Relaxed structures: ScIn2Al3N6

One point defect at a time was put into ScIn2Al3N6: Al vacancy (site 1 of 3); Sc interstitial; O interstitial. The perfect cell has 36 atoms. Its lattice was held, and the atoms relaxed.

ScIn2Al3N6 (P3m1), relaxed in PBEsol (VASP):
{"group": "P3m1", "cell": {"a": 3.29, "c": 16.298}, "sites": [["Al", "1a", 0, 0, 0.0152], ["Al", "1b", "1/3", "2/3", 0.1668], ["Al", "1c", "2/3", "1/3", 0.3186], ["In", "1b", "1/3", "2/3", 0.6625], ["In", "1c", "2/3", "1/3", 0.8474], ["N", "1a", 0, 0, 0.3546], ["N", "1a", 0, 0, 0.9007], ["N", "1b", "1/3", "2/3", 0.0505], ["N", "1b", "1/3", "2/3", 0.5305], ["N", "1c", "2/3", "1/3", 0.2023], ["N", "1c", "2/3", "1/3", 0.7164], ["Sc", "1a", 0, 0, 0.4846]]}

A neutral Al vacancy (site 1 of 3) in ScIn2Al3N6 (P3m1), 36-atom cell, spin-polarized, relaxed in PBEsol (VASP):
{"group": "P31m", "cell": {"a": 5.699, "c": 16.298}, "sites": [["Al", "2b", "1/3", "2/3", 0.9882], ["Al", "3c", 0, 0.3325, 0.6808], ["Al", "3c", 0, 0.6657, 0.8323], ["In", "3c", 0, 0.3284, 0.1534], ["In", "3c", 0, 0.6674, 0.3383], ["N", "1a", 0, 0, 0.1001], ["N", "1a", 0, 0, 0.6446], ["N", "2b", "1/3", "2/3", 0.1024], ["N", "2b", "1/3", "2/3", 0.6457], ["N", "3c", 0, 0.3284, 0.7969], ["N", "3c", 0, 0.3343, 0.2848], ["N", "3c", 0, 0.5952, 0.9439], ["N", "3c", 0, 0.6662, 0.4702], ["Sc", "1a", 0, 0, 0.5151], ["Sc", "2b", "1/3", "2/3", 0.5157]]}

A neutral Sc interstitial in ScIn2Al3N6 (P3m1), 36-atom cell, spin-polarized, relaxed in PBEsol (VASP):
37
Lattice="4.9353 2.8494 0 4.9353 -2.8494 0 0 0 -16.2982" pbc="T T T"
N 4.976 -2.755 -14.783
N 6.529 -0.066 -14.783
N 3.395 -0.049 -14.773
In 3.331 1.904 -14.12
In 6.607 1.879 -14.12
In 4.963 -0.955 -13.731
N 6.615 1.806 -12.046
N 3.399 1.933 -12.046
N 4.971 -0.959 -11.558
In 2.01 0.75 -11.051
In 8.053 0.814 -10.963
In 4.977 1.184 -10.963
Sc 5.155 -1.065 -9.468
N 3.423 -1.904 -8.706
N 5.015 0.854 -8.706
N 6.302 -1.727 -7.934
Sc 3.086 0.13 -7.846
Sc 6.722 0.207 -7.579
Sc 4.837 2.641 -7.579
N 3.303 0.004 -5.741
N 9.832 -0.014 -5.557
N 6.583 0.058 -5.557
Al 8.202 -0.96 -5.086
Al 1.652 -0.907 -5.086
Al 4.936 -0.939 -5.134
N 1.663 -0.924 -3.228
N 4.932 -0.936 -3.247
N 3.287 1.888 -3.228
Al 3.294 -1.898 -2.713
Al 6.585 -1.891 -2.702
Al 4.945 0.962 -2.713
N 1.677 0.943 -0.841
N 8.228 0.939 -0.844
N 4.955 0.97 -0.844
Al 4.958 -2.812 -0.324
Al 3.339 -0.017 -0.322
Al 6.569 -0.021 -0.324

A neutral O interstitial in ScIn2Al3N6 (P3m1), 36-atom cell, relaxed in PBEsol (VASP):
37
Lattice="4.9353 2.8494 0 4.9353 -2.8494 0 0 0 -16.2982" pbc="T T T"
N 3.235 -0.032 -14.645
N 6.52 -0.035 -14.644
N 4.88 2.817 -14.645
In 4.881 -0.981 -13.762
In 8.172 -0.978 -13.771
In 6.529 1.868 -13.771
N 1.768 -0.89 -11.661
N 8.339 -0.873 -11.661
N 5.057 -0.88 -11.646
In 3.416 -1.827 -10.762
In 1.772 1.006 -10.773
In 5.047 1.031 -10.773
N 2.033 1.092 -8.662
N 5.252 1.215 -8.662
N 3.647 -1.693 -8.627
Sc 6.87 0.167 -7.979
Sc 5.274 -2.617 -7.815
Sc 3.66 0.177 -7.815
O 5.542 -0.599 -6.425
N 6.75 0.098 -5.848
N 2.973 -0.088 -5.717
N 4.7 2.619 -5.717
Al 4.425 -1.244 -5.146
Al 3.155 1.716 -5.121
Al 6.353 1.874 -5.121
N 4.751 -1.056 -3.305
N 8.041 -1.055 -3.236
N 6.397 1.793 -3.236
Al 4.763 0.85 -2.671
Al 1.472 0.851 -2.671
Al 8.036 0.84 -2.649
N 6.45 -1.967 -0.789
N 4.812 0.871 -0.789
N 8.105 0.88 -0.777
Al 3.175 -0.063 -0.199
Al 6.462 -0.068 -0.196
Al 4.823 2.782 -0.199
